Relaxed structures: Bi3SbTe6

Sheets with different numbers of (100) layers were taken from layered Bi3SbTe6, stacked as in the bulk. Indices refer to the conventional cell of the ordered crystal (Cm). On the hexagonal axes of the simpler crystal in which Sb and Bi aren't told apart, (100) is of the type {0001}. Each sheet stands free in vacuum, and its atoms and in-plane lattice relaxed.

Bi3SbTe6 (Cm), relaxed in PBE+D3(BJ) (GPAW):
{"group": "Cm", "cell": {"a": 20.239, "b": 4.348, "c": 7.54, "beta": 97.09}, "sites": [["Bi", "2a", 0.0981, 0, 0.6996], ["Bi", "2a", 0.101, 0.5, 0.1996], ["Bi", "2a", 0.4008, 0, 0.7997], ["Sb", "2a", 0.3993, 0.5, 0.3012], ["Te", "2a", 0.1866, 0, 0.3973], ["Te", "2a", 0.1871, 0.5, 0.8936], ["Te", "2a", 0.3146, 0.5, 0.5976], ["Te", "2a", 0.3157, 0, 0.1125], ["Te", "2a", 0.4979, 0, 0.4953], ["Te", "2a", 0.499, 0.5, 0.0036]]}

A sheet of Bi3SbTe6 (Cm), 1 layer, relaxed in PBE+D3(BJ) (GPAW):
10
Lattice="4.3106 0 0 0 7.4824 0 0 0 20.4809" pbc="T T F"
Te 0 2.567 6.463
Te 2.155 6.17 6.495
Bi 2.155 1.254 8.2
Sb 0 4.973 8.182
Te 2.155 3.77 10.176
Te 0 7.454 10.203
Bi 0 2.495 12.213
Bi 2.155 6.239 12.285
Te 2.155 1.263 13.996
Te 0 4.968 14.017

A sheet of Bi3SbTe6 (Cm), 2 layers, relaxed in PBE+D3(BJ) (GPAW):
20
Lattice="4.3272 0 0 0 7.5064 0 0 0 30.5237" pbc="T T F"
Te 0 2.581 6.436
Te 2.164 6.186 6.473
Bi 2.164 1.263 8.159
Sb 0 4.995 8.154
Te 2.164 3.776 10.143
Te 0 7.483 10.158
Bi 0 2.502 12.17
Bi 2.164 6.264 12.219
Te 2.164 1.262 13.966
Te 0 4.991 13.952
Te 2.164 3.799 16.561
Te 0 7.449 16.579
Bi 0 2.496 18.309
Sb 2.164 6.233 18.267
Te 2.164 1.208 20.289
Te 0 5.032 20.253
Bi 2.164 3.743 22.285
Bi 0 7.495 22.368
Te 0 2.511 24.06
Te 2.164 6.222 24.089
